Zn2Fe2Nb2O9 (Cc)

The starting structure is that of Mn2Zn2Nb2O9 (P3c1), with Mn replaced by Fe.

Method
VASP relaxed the atoms and the lattice in PBE+U, with PBE PAW potentials (O, Fe_pv, Zn, Nb_pv), a 520 eV cutoff, Gaussian smearing of 0.05 eV, U = 5.3 eV on Fe d and 5×5×2 k-points along the computed cell's own vectors. r2SCAN was run once at that geometry, with no U, from the same starting spins. The spins are collinear and spin–orbit coupling is left out, so no moment has an orbital part. An atom's moment is the part within a sphere round it, so the atoms' moments needn't add up to the cell's. In a test, such moments on V to Ni lay typically 0.2 to 0.4 μB from measured ordered moments. In a test, a search of spin orders like the one below ended with antiparallel spins for three in four known antiferromagnets, and with parallel ones for seven in eight ferromagnets.

Computing times, on virtual CPUs of a shared Intel Xeon server
Method | k-points | Work | Runs | Total CPU time
PBE+U (VASP) | 5×5×2 | 1 cell of 30 atoms, relaxed | 13 | 32 h
r2SCAN (VASP) | 5×5×2 | 1 cell of 30 atoms, fixed geometry | 1 | 6.3 h
A total includes any relaxation, mostly from another method's geometry, and further runs for band edges, spin states, other properties or references, whose cells and meshes can differ.

The PBE+U formation energy is against the pure elements, each relaxed by the same method but with no U on Fe. It includes the fitted corrections of Wang et al. (2021) that the Materials Project uses: −0.687 eV for each O and −2.256 eV for each Fe. In a test on known compounds, such values lay typically 0.05 eV per atom from measured enthalpies, and over 0.18 in one case of ten. It doesn't show whether the crystal is stable against other compounds.

Structure
The crystal is monoclinic, Cc (No. 9), with a = 9.159 Å, b = 5.292 Å, c = 14.513 Å, β = 90.8°. These and the sites are of the conventional cell, and the computed one has 30 atoms.

Element | Site | Position | Spin moment in PBE+U (μB) | Spin moment in r2SCAN (μB)
O | 4a | 0.1691, 0.1547, 0.4125 | 0.02 | 0.05
O | 4a | 0.1419, 0.1387, 0.7482 | 0.00 | 0.01
O | 4a | 0.0120, 0.6732, 0.0843 | 0.02 | 0.05
O | 4a | 0.3314, 0.6513, 0.0772 | 0.03 | 0.07
O | 4a | 0.3449, 0.6894, 0.4140 | 0.03 | 0.07
O | 4a | 0.4960, 0.1779, 0.4130 | 0.03 | 0.07
O | 4a | 0.1587, 0.1742, 0.0831 | 0.02 | 0.06
O | 4a | 0.4980, 0.2116, 0.7469 | 0.00 | 0.00
O | 4a | 0.3554, 0.3624, 0.2471 | 0.00 | 0.00
Fe | 4a | 0.1663, 0.5078, 0.4881 | 3.74 | 3.66
Fe | 4a | 0.3358, 0.0011, 0.5065 | 3.74 | 3.66
Zn | 4a | 0.3330, 0.0057, 0.2857 | 0.00 | 0.00
Zn | 4a | 0.1636, 0.5038, 0.2091 | 0.00 | 0.00
Nb | 4a | 0.0007, 0.0066, 0.3583 | 0.08 | 0.07
Nb | 4a | 0.4999, 0.5016, 0.1363 | 0.08 | 0.06

Results
Property | Method and value
Net spin moment of the 30-atom cell | PBE+U gives 16.00 μB, r2SCAN gives 16.00 μB
Formation energy | PBE+U gives −2.295 eV/atom
Volume | PBE+U gives 11.72 Å³ per atom

In PBE+U the state given has parallel spins, and a gap at the computed k-points. Its spins started with sizes of 5 μB on Fe and 0.6 μB on Nb. The crystal was first relaxed from a start with parallel spins, and two other patterns of signs were then tried at that geometry. The first state was taken further. The nearest other had antiparallel spins that cancel, and lay 139 meV per atom of Fe above it. An order that wasn't tried may lie lower. While the symmetry was kept, the lowest of these states had partly filled d levels and no gap. So it was relaxed again with no symmetry, which lets the d orbitals fill otherwise. That lowered it by 123 meV per atom, and gave the structure and values here. The orders weren't compared again. Any distortions of under 0.02 Å were then averaged out. The crystal started in the space group P3c1 and ended in Cc. That change may belong to this one state at 0 K, and need not be seen in a sample.